Relaxed structures: RuCoSi4

In RuCoSi4, every Co atom was replaced by Fe, Ni, Pd or Ir. Each began in the structure of RuCoSi4, and the atoms and the lattice relaxed within its symmetry.

RuCoSi4 (P4/mmm), unstable to distortion according to a learned potential, relaxed in PBE (Quantum ESPRESSO):
{"group": "P4/mmm", "cell": {"a": 3.739, "c": 5.968}, "sites": [["Co", "1a", 0, 0, 0], ["Ru", "1d", 0.5, 0.5, 0.5], ["Si", "4i", 0, 0.5, 0.2266]]}

RuIrSi4 (P4/mmm), held on the lattice of RuCoSi4, relaxed in PBE (Quantum ESPRESSO):
{"group": "P4/mmm", "cell": {"a": 3.739, "c": 5.967}, "sites": [["Ir", "1a", 0, 0, 0], ["Ru", "1d", 0.5, 0.5, 0.5], ["Si", "4i", 0, 0.5, 0.2535]]}
